Relaxed structures: TiMoRu3Co3

In TiMoRu3Co3, every Ru atom was replaced by Rh or Ir. Each began in the structure of TiMoRu3Co3, and the atoms and the lattice relaxed within its symmetry.

TiMoRu3Co3 (P-4m2), relaxed in r2SCAN (our DFT code):
{"group": "P-4m2", "cell": {"a": 3.729, "c": 7.276}, "sites": [["Co", "1b", 0.5, 0.5, 0], ["Co", "2g", 0, 0.5, 0.7528], ["Mo", "1d", 0, 0, 0.5], ["Ru", "1c", 0.5, 0.5, 0.5], ["Ru", "2g", 0, 0.5, 0.2438], ["Ti", "1a", 0, 0, 0]]}

TiMoRu3Co3 (P-4m2), relaxed in BLYP (VASP):
{"group": "P-4m2", "cell": {"a": 3.811, "c": 7.447}, "sites": [["Co", "1b", 0.5, 0.5, 0], ["Co", "2g", 0, 0.5, 0.7518], ["Mo", "1d", 0, 0, 0.5], ["Ru", "1c", 0.5, 0.5, 0.5], ["Ru", "2g", 0, 0.5, 0.2435], ["Ti", "1a", 0, 0, 0]]}

TiMoRu3Co3 (P-4m2), relaxed in r2SCAN-L (VASP):
{"group": "P-4m2", "cell": {"a": 3.747, "c": 7.321}, "sites": [["Co", "1b", 0.5, 0.5, 0], ["Co", "2g", 0, 0.5, 0.753], ["Mo", "1d", 0, 0, 0.5], ["Ru", "1c", 0.5, 0.5, 0.5], ["Ru", "2g", 0, 0.5, 0.2433], ["Ti", "1a", 0, 0, 0]]}

TiMoRu3Co3 (P-4m2), relaxed in r2SCAN+rVV10 (our DFT code):
{"group": "P-4m2", "cell": {"a": 3.718, "c": 7.26}, "sites": [["Co", "1b", 0.5, 0.5, 0], ["Co", "2g", 0, 0.5, 0.7531], ["Mo", "1d", 0, 0, 0.5], ["Ru", "1c", 0.5, 0.5, 0.5], ["Ru", "2g", 0, 0.5, 0.2436], ["Ti", "1a", 0, 0, 0]]}

TiMoRu3Co3 (P-4m2), relaxed in HSE06 (our DFT code):
{"group": "P-4m2", "cell": {"a": 3.71, "c": 7.241}, "sites": [["Co", "1b", 0.5, 0.5, 0], ["Co", "2g", 0, 0.5, 0.7559], ["Mo", "1d", 0, 0, 0.5], ["Ru", "1c", 0.5, 0.5, 0.5], ["Ru", "2g", 0, 0.5, 0.2472], ["Ti", "1a", 0, 0, 0]]}

TiMoRh3Co3 (P-4m2), relaxed in r2SCAN (our DFT code):
{"group": "P-4m2", "cell": {"a": 3.703, "c": 7.382}, "sites": [["Co", "1b", 0.5, 0.5, 0], ["Co", "2g", 0, 0.5, 0.7503], ["Mo", "1d", 0, 0, 0.5], ["Rh", "1c", 0.5, 0.5, 0.5], ["Rh", "2g", 0, 0.5, 0.2427], ["Ti", "1a", 0, 0, 0]]}

TiMoRh3Co3 (P-4m2), relaxed in BLYP (VASP):
{"group": "P-4m2", "cell": {"a": 3.79, "c": 7.559}, "sites": [["Co", "1b", 0.5, 0.5, 0], ["Co", "2g", 0, 0.5, 0.7488], ["Mo", "1d", 0, 0, 0.5], ["Rh", "1c", 0.5, 0.5, 0.5], ["Rh", "2g", 0, 0.5, 0.2415], ["Ti", "1a", 0, 0, 0]]}

TiMoRh3Co3 (P-4m2), relaxed in r2SCAN-L (VASP):
{"group": "P-4m2", "cell": {"a": 3.723, "c": 7.424}, "sites": [["Co", "1b", 0.5, 0.5, 0], ["Co", "2g", 0, 0.5, 0.7506], ["Mo", "1d", 0, 0, 0.5], ["Rh", "1c", 0.5, 0.5, 0.5], ["Rh", "2g", 0, 0.5, 0.2423], ["Ti", "1a", 0, 0, 0]]}

TiMoIr3Co3 (P-4m2), relaxed in r2SCAN (our DFT code):
{"group": "P-4m2", "cell": {"a": 3.726, "c": 7.432}, "sites": [["Co", "1b", 0.5, 0.5, 0], ["Co", "2g", 0, 0.5, 0.7487], ["Ir", "1c", 0.5, 0.5, 0.5], ["Ir", "2g", 0, 0.5, 0.242], ["Mo", "1d", 0, 0, 0.5], ["Ti", "1a", 0, 0, 0]]}

TiMoIr3Co3 (P-4m2), relaxed in BLYP (VASP):
{"group": "P-4m2", "cell": {"a": 3.815, "c": 7.603}, "sites": [["Co", "1b", 0.5, 0.5, 0], ["Co", "2g", 0, 0.5, 0.7473], ["Ir", "1c", 0.5, 0.5, 0.5], ["Ir", "2g", 0, 0.5, 0.2405], ["Mo", "1d", 0, 0, 0.5], ["Ti", "1a", 0, 0, 0]]}

TiMoIr3Co3 (P-4m2), relaxed in r2SCAN-L (VASP):
{"group": "P-4m2", "cell": {"a": 3.746, "c": 7.472}, "sites": [["Co", "1b", 0.5, 0.5, 0], ["Co", "2g", 0, 0.5, 0.7492], ["Ir", "1c", 0.5, 0.5, 0.5], ["Ir", "2g", 0, 0.5, 0.2412], ["Mo", "1d", 0, 0, 0.5], ["Ti", "1a", 0, 0, 0]]}

TiMoIr3Co3 (P-4m2), relaxed in r2SCAN+rVV10 (our DFT code):
{"group": "P-4m2", "cell": {"a": 3.716, "c": 7.411}, "sites": [["Co", "1b", 0.5, 0.5, 0], ["Co", "2g", 0, 0.5, 0.7491], ["Ir", "1c", 0.5, 0.5, 0.5], ["Ir", "2g", 0, 0.5, 0.2419], ["Mo", "1d", 0, 0, 0.5], ["Ti", "1a", 0, 0, 0]]}

TiMoIr3Co3 (P-4m2), relaxed in HSE06 (our DFT code):
{"group": "P-4m2", "cell": {"a": 3.709, "c": 7.406}, "sites": [["Co", "1b", 0.5, 0.5, 0], ["Co", "2g", 0, 0.5, 0.7495], ["Ir", "1c", 0.5, 0.5, 0.5], ["Ir", "2g", 0, 0.5, 0.2432], ["Mo", "1d", 0, 0, 0.5], ["Ti", "1a", 0, 0, 0]]}
